Relaxed structures: Pd2AuBi

Films of Pd2AuBi with (110) faces were cut to different thicknesses. Each has the bulk's composition, and bare surfaces. The in-plane lattice was held at the bulk's, and all atoms relaxed.

The (110) surface of Pd2AuBi (Fm-3m), 4.6 Å film, relaxed in r2SCAN:
8
Lattice="4.6879 0 0 0 6.6297 0 0 0 15.3233" pbc="T T F"
Bi 2.344 0 6.348
Au 2.344 3.315 6.475
Pd 0 1.785 6.712
Pd 0 4.845 6.712
Pd 2.344 1.53 8.612
Pd 2.344 5.099 8.612
Au 0 0 8.848
Bi 0 3.315 8.975

The (110) surface of Pd2AuBi (Fm-3m), 4.6 Å film, relaxed in PBEsol:
8
Lattice="4.6449 0 0 0 6.5689 0 0 0 15.3233" pbc="T T F"
Bi 2.322 0 6.343
Au 2.322 3.284 6.481
Pd 0 1.766 6.714
Pd 0 4.803 6.714
Pd 2.322 1.518 8.609
Pd 2.322 5.051 8.609
Au 0 0 8.842
Bi 0 3.284 8.981

The (110) surface of Pd2AuBi (Fm-3m), 4.6 Å film, relaxed in r2SCAN+SOC:
8
Lattice="4.6858 0 0 0 6.6267 0 0 0 15.3233" pbc="T T F"
Bi 2.343 0 6.302
Au 2.343 3.313 6.485
Pd 0 1.804 6.733
Pd 0 4.822 6.733
Pd 2.343 1.509 8.591
Pd 2.343 5.118 8.591
Au 0 0 8.838
Bi 0 3.313 9.021

The (110) surface of Pd2AuBi (Fm-3m), 7.0 Å film, relaxed in r2SCAN:
12
Lattice="4.6879 0 0 0 6.6297 0 0 0 17.6467" pbc="T T F"
Bi 2.344 0 6.372
Pd 0 1.656 6.618
Au 2.344 3.315 6.592
Pd 0 4.974 6.618
Au 0 0 8.823
Pd 2.344 1.485 8.823
Bi 0 3.315 8.823
Pd 2.344 5.144 8.823
Pd 0 1.656 11.028
Pd 0 4.974 11.028
Au 2.344 3.315 11.054
Bi 2.344 0 11.274

The (110) surface of Pd2AuBi (Fm-3m), 7.0 Å film, relaxed in PBEsol:
12
Lattice="4.6449 0 0 0 6.5689 0 0 0 17.6467" pbc="T T F"
Bi 2.322 0 6.378
Pd 0 1.641 6.633
Au 2.322 3.284 6.607
Pd 0 4.928 6.633
Au 0 0 8.823
Pd 2.322 1.476 8.823
Bi 0 3.284 8.823
Pd 2.322 5.092 8.823
Pd 0 1.641 11.013
Au 2.322 3.284 11.04
Pd 0 4.928 11.013
Bi 2.322 0 11.269

The (110) surface of Pd2AuBi (Fm-3m), 7.0 Å film, relaxed in r2SCAN+SOC:
12
Lattice="4.6858 0 0 0 6.6267 0 0 0 17.6467" pbc="T T F"
Bi 2.343 0 6.344
Pd 0 1.662 6.63
Au 2.343 3.313 6.598
Pd 0 4.965 6.63
Au 0 0 8.823
Pd 2.343 1.483 8.823
Bi 0 3.313 8.823
Pd 2.343 5.144 8.823
Pd 0 1.662 11.016
Au 2.343 3.313 11.049
Pd 0 4.965 11.016
Bi 2.343 0 11.302

The (110) surface of Pd2AuBi (Fm-3m), 9.3 Å film, relaxed in r2SCAN:
16
Lattice="4.6879 0 0 0 6.6297 0 0 0 19.97" pbc="T T F"
Bi 2.344 0 6.213
Au 2.344 3.315 6.492
Pd 0 1.546 6.737
Pd 0 5.084 6.737
Pd 2.344 1.506 8.63
Pd 2.344 5.124 8.63
Bi 0 3.315 8.875
Au 0 0 9.086
Au 2.344 3.315 10.884
Bi 2.344 0 11.095
Pd 0 1.809 11.34
Pd 0 4.821 11.34
Pd 2.344 1.769 13.233
Pd 2.344 4.861 13.233
Au 0 0 13.478
Bi 0 3.315 13.757

The (110) surface of Pd2AuBi (Fm-3m), 9.3 Å film, relaxed in PBEsol:
16
Lattice="4.6449 0 0 0 6.5689 0 0 0 19.97" pbc="T T F"
Bi 2.322 0 6.238
Au 2.322 3.284 6.525
Pd 0 1.546 6.752
Pd 0 5.023 6.752
Pd 2.322 1.498 8.655
Pd 2.322 5.07 8.655
Bi 0 3.284 8.882
Au 0 0 9.065
Au 2.322 3.284 10.905
Bi 2.322 0 11.088
Pd 0 1.786 11.315
Pd 0 4.783 11.315
Pd 2.322 1.738 13.218
Pd 2.322 4.831 13.218
Au 0 0 13.445
Bi 0 3.284 13.732

The (110) surface of Pd2AuBi (Fm-3m), 9.3 Å film, relaxed in r2SCAN+SOC:
16
Lattice="4.6858 0 0 0 6.6267 0 0 0 19.97" pbc="T T F"
Bi 2.343 0 6.19
Au 2.343 3.313 6.515
Pd 0 1.549 6.74
Pd 0 5.078 6.74
Pd 2.343 1.498 8.637
Pd 2.343 5.129 8.637
Bi 0 3.313 8.869
Au 0 0 9.078
Au 2.343 3.313 10.892
Bi 2.343 0 11.101
Pd 0 1.816 11.333
Pd 0 4.811 11.333
Pd 2.343 1.764 13.23
Pd 2.343 4.863 13.23
Au 0 0 13.455
Bi 0 3.313 13.78
